Relaxed structures: YFeIrSi2

Biaxial strain was applied to YFeIrSi2 in the (001) plane. Positive strain is tensile. The atoms and the rest of the lattice relaxed, so that the only stress is the imposed one.

YFeIrSi2 (I-4m2), relaxed in PBEsol:
{"group": "I-4m2", "cell": {"a": 3.988, "c": 9.677}, "sites": [["Fe", "2d", 0, 0.5, 0.75], ["Ir", "2c", 0, 0.5, 0.25], ["Si", "4e", 0, 0, 0.373], ["Y", "2a", 0, 0, 0]]}

YFeIrSi2 (I-4m2), relaxed in r2SCAN+rVV10:
{"group": "I-4m2", "cell": {"a": 4.009, "c": 9.666}, "sites": [["Fe", "2d", 0, 0.5, 0.75], ["Ir", "2c", 0, 0.5, 0.25], ["Si", "4e", 0, 0, 0.3718], ["Y", "2a", 0, 0, 0]]}

YFeIrSi2 (I-4m2), relaxed in HSE06:
{"group": "I-4m2", "cell": {"a": 4.025, "c": 9.587}, "sites": [["Fe", "2d", 0, 0.5, 0.75], ["Ir", "2c", 0, 0.5, 0.25], ["Si", "4e", 0, 0, 0.3696], ["Y", "2a", 0, 0, 0]]}

YFeIrSi2 (I-4m2), relaxed in HISS+SOC:
{"group": "I-4m2", "cell": {"a": 4.023, "c": 9.522}, "sites": [["Fe", "2d", 0, 0.5, 0.75], ["Ir", "2c", 0, 0.5, 0.25], ["Si", "4e", 0, 0, 0.3684], ["Y", "2a", 0, 0, 0]]}

YFeIrSi2 (I-4m2), -2% biaxial strain in the (001) plane, relaxed in r2SCAN:
{"group": "I-4m2", "cell": {"a": 3.939, "c": 9.842}, "sites": [["Fe", "2d", 0, 0.5, 0.75], ["Ir", "2c", 0, 0.5, 0.25], ["Si", "4e", 0, 0, 0.373], ["Y", "2a", 0, 0, 0]]}

YFeIrSi2 (I-4m2), -2% biaxial strain in the (001) plane, relaxed in PBEsol:
{"group": "I-4m2", "cell": {"a": 3.909, "c": 9.845}, "sites": [["Fe", "2d", 0, 0.5, 0.75], ["Ir", "2c", 0, 0.5, 0.25], ["Si", "4e", 0, 0, 0.3749], ["Y", "2a", 0, 0, 0]]}

YFeIrSi2 (I-4m2), -2% biaxial strain in the (001) plane, relaxed in r2SCAN+rVV10:
{"group": "I-4m2", "cell": {"a": 3.929, "c": 9.821}, "sites": [["Fe", "2d", 0, 0.5, 0.75], ["Ir", "2c", 0, 0.5, 0.25], ["Si", "4e", 0, 0, 0.3735], ["Y", "2a", 0, 0, 0]]}

YFeIrSi2 (I-4m2), -2% biaxial strain in the (001) plane, relaxed in HSE06:
{"group": "I-4m2", "cell": {"a": 3.945, "c": 9.725}, "sites": [["Fe", "2d", 0, 0.5, 0.75], ["Ir", "2c", 0, 0.5, 0.25], ["Si", "4e", 0, 0, 0.3711], ["Y", "2a", 0, 0, 0]]}

YFeIrSi2 (I-4m2), -2% biaxial strain in the (001) plane, relaxed in HISS+SOC:
{"group": "I-4m2", "cell": {"a": 3.943, "c": 9.662}, "sites": [["Fe", "2d", 0, 0.5, 0.75], ["Ir", "2c", 0, 0.5, 0.25], ["Si", "4e", 0, 0, 0.3699], ["Y", "2a", 0, 0, 0]]}

YFeIrSi2 (I-4m2), -1% biaxial strain in the (001) plane, relaxed in r2SCAN:
{"group": "I-4m2", "cell": {"a": 3.979, "c": 9.763}, "sites": [["Fe", "2d", 0, 0.5, 0.75], ["Ir", "2c", 0, 0.5, 0.25], ["Si", "4e", 0, 0, 0.3722], ["Y", "2a", 0, 0, 0]]}

YFeIrSi2 (I-4m2), -1% biaxial strain in the (001) plane, relaxed in PBEsol:
{"group": "I-4m2", "cell": {"a": 3.948, "c": 9.756}, "sites": [["Fe", "2d", 0, 0.5, 0.75], ["Ir", "2c", 0, 0.5, 0.25], ["Si", "4e", 0, 0, 0.3739], ["Y", "2a", 0, 0, 0]]}

YFeIrSi2 (I-4m2), -1% biaxial strain in the (001) plane, relaxed in r2SCAN+rVV10:
{"group": "I-4m2", "cell": {"a": 3.969, "c": 9.74}, "sites": [["Fe", "2d", 0, 0.5, 0.75], ["Ir", "2c", 0, 0.5, 0.25], ["Si", "4e", 0, 0, 0.3726], ["Y", "2a", 0, 0, 0]]}

YFeIrSi2 (I-4m2), -1% biaxial strain in the (001) plane, relaxed in HSE06:
{"group": "I-4m2", "cell": {"a": 3.985, "c": 9.654}, "sites": [["Fe", "2d", 0, 0.5, 0.75], ["Ir", "2c", 0, 0.5, 0.25], ["Si", "4e", 0, 0, 0.3703], ["Y", "2a", 0, 0, 0]]}

YFeIrSi2 (I-4m2), -1% biaxial strain in the (001) plane, relaxed in HISS+SOC:
{"group": "I-4m2", "cell": {"a": 3.983, "c": 9.59}, "sites": [["Fe", "2d", 0, 0.5, 0.75], ["Ir", "2c", 0, 0.5, 0.25], ["Si", "4e", 0, 0, 0.3691], ["Y", "2a", 0, 0, 0]]}

YFeIrSi2 (I-4m2), +1% biaxial strain in the (001) plane, relaxed in r2SCAN:
{"group": "I-4m2", "cell": {"a": 4.059, "c": 9.621}, "sites": [["Fe", "2d", 0, 0.5, 0.75], ["Ir", "2c", 0, 0.5, 0.25], ["Si", "4e", 0, 0, 0.3707], ["Y", "2a", 0, 0, 0]]}

YFeIrSi2 (I-4m2), +1% biaxial strain in the (001) plane, relaxed in PBEsol:
{"group": "I-4m2", "cell": {"a": 4.028, "c": 9.605}, "sites": [["Fe", "2d", 0, 0.5, 0.75], ["Ir", "2c", 0, 0.5, 0.25], ["Si", "4e", 0, 0, 0.3721], ["Y", "2a", 0, 0, 0]]}

YFeIrSi2 (I-4m2), +1% biaxial strain in the (001) plane, relaxed in r2SCAN+rVV10:
{"group": "I-4m2", "cell": {"a": 4.049, "c": 9.597}, "sites": [["Fe", "2d", 0, 0.5, 0.75], ["Ir", "2c", 0, 0.5, 0.25], ["Si", "4e", 0, 0, 0.371], ["Y", "2a", 0, 0, 0]]}

YFeIrSi2 (I-4m2), +1% biaxial strain in the (001) plane, relaxed in HSE06:
{"group": "I-4m2", "cell": {"a": 4.066, "c": 9.523}, "sites": [["Fe", "2d", 0, 0.5, 0.75], ["Ir", "2c", 0, 0.5, 0.25], ["Si", "4e", 0, 0, 0.3689], ["Y", "2a", 0, 0, 0]]}

YFeIrSi2 (I-4m2), +1% biaxial strain in the (001) plane, relaxed in HISS+SOC:
{"group": "I-4m2", "cell": {"a": 4.064, "c": 9.457}, "sites": [["Fe", "2d", 0, 0.5, 0.75], ["Ir", "2c", 0, 0.5, 0.25], ["Si", "4e", 0, 0, 0.3677], ["Y", "2a", 0, 0, 0]]}

YFeIrSi2 (I-4m2), +2% biaxial strain in the (001) plane, relaxed in r2SCAN:
{"group": "I-4m2", "cell": {"a": 4.099, "c": 9.556}, "sites": [["Fe", "2d", 0, 0.5, 0.75], ["Ir", "2c", 0, 0.5, 0.25], ["Si", "4e", 0, 0, 0.3699], ["Y", "2a", 0, 0, 0]]}

YFeIrSi2 (I-4m2), +2% biaxial strain in the (001) plane, relaxed in PBEsol:
{"group": "I-4m2", "cell": {"a": 4.068, "c": 9.537}, "sites": [["Fe", "2d", 0, 0.5, 0.75], ["Ir", "2c", 0, 0.5, 0.25], ["Si", "4e", 0, 0, 0.3713], ["Y", "2a", 0, 0, 0]]}

YFeIrSi2 (I-4m2), +2% biaxial strain in the (001) plane, relaxed in r2SCAN+rVV10:
{"group": "I-4m2", "cell": {"a": 4.089, "c": 9.532}, "sites": [["Fe", "2d", 0, 0.5, 0.75], ["Ir", "2c", 0, 0.5, 0.25], ["Si", "4e", 0, 0, 0.3703], ["Y", "2a", 0, 0, 0]]}

YFeIrSi2 (I-4m2), +2% biaxial strain in the (001) plane, relaxed in HSE06:
{"group": "I-4m2", "cell": {"a": 4.106, "c": 9.462}, "sites": [["Fe", "2d", 0, 0.5, 0.75], ["Ir", "2c", 0, 0.5, 0.25], ["Si", "4e", 0, 0, 0.3682], ["Y", "2a", 0, 0, 0]]}

YFeIrSi2 (I-4m2), +2% biaxial strain in the (001) plane, relaxed in HISS+SOC:
{"group": "I-4m2", "cell": {"a": 4.104, "c": 9.395}, "sites": [["Fe", "2d", 0, 0.5, 0.75], ["Ir", "2c", 0, 0.5, 0.25], ["Si", "4e", 0, 0, 0.3671], ["Y", "2a", 0, 0, 0]]}

YFeIrSi2 (I-4m2), +2% biaxial strain in the (001) plane, other dimensions held, relaxed in r2SCAN:
{"group": "I-4m2", "cell": {"a": 4.099, "c": 9.69}, "sites": [["Fe", "2d", 0, 0.5, 0.75], ["Ir", "2c", 0, 0.5, 0.25], ["Si", "4e", 0, 0, 0.3694], ["Y", "2a", 0, 0, 0]]}

YFeIrSi2 (I-4m2), +2% biaxial strain in the (001) plane, other dimensions held, relaxed in PBEsol:
{"group": "I-4m2", "cell": {"a": 4.068, "c": 9.677}, "sites": [["Fe", "2d", 0, 0.5, 0.75], ["Ir", "2c", 0, 0.5, 0.25], ["Si", "4e", 0, 0, 0.371], ["Y", "2a", 0, 0, 0]]}

YFeIrSi2 (I-4m2), +2% biaxial strain in the (001) plane, other dimensions held, relaxed in r2SCAN+rVV10:
{"group": "I-4m2", "cell": {"a": 4.089, "c": 9.666}, "sites": [["Fe", "2d", 0, 0.5, 0.75], ["Ir", "2c", 0, 0.5, 0.25], ["Si", "4e", 0, 0, 0.3698], ["Y", "2a", 0, 0, 0]]}

YFeIrSi2 (I-4m2), +2% biaxial strain in the (001) plane, other dimensions held, relaxed in HSE06:
{"group": "I-4m2", "cell": {"a": 4.106, "c": 9.587}, "sites": [["Fe", "2d", 0, 0.5, 0.75], ["Ir", "2c", 0, 0.5, 0.25], ["Si", "4e", 0, 0, 0.3676], ["Y", "2a", 0, 0, 0]]}

YFeIrSi2 (I-4m2), +2% biaxial strain in the (001) plane, other dimensions held, relaxed in HISS+SOC:
{"group": "I-4m2", "cell": {"a": 4.104, "c": 9.521}, "sites": [["Fe", "2d", 0, 0.5, 0.75], ["Ir", "2c", 0, 0.5, 0.25], ["Si", "4e", 0, 0, 0.3664], ["Y", "2a", 0, 0, 0]]}
